Relaxed structures: LaRu2Si2

In LaRu2Si2, every Ru atom was replaced by Rh or Ir. Each began in the structure of LaRu2Si2, and the atoms and the lattice relaxed within its symmetry.

LaIr2Si2 (I4/mmm), relaxed in r2SCAN:
{"group": "I4/mmm", "cell": {"a": 4.128, "c": 10.358}, "sites": [["Ir", "4d", 0, 0.5, 0.25], ["La", "2a", 0, 0, 0], ["Si", "4e", 0, 0, 0.3706]]}
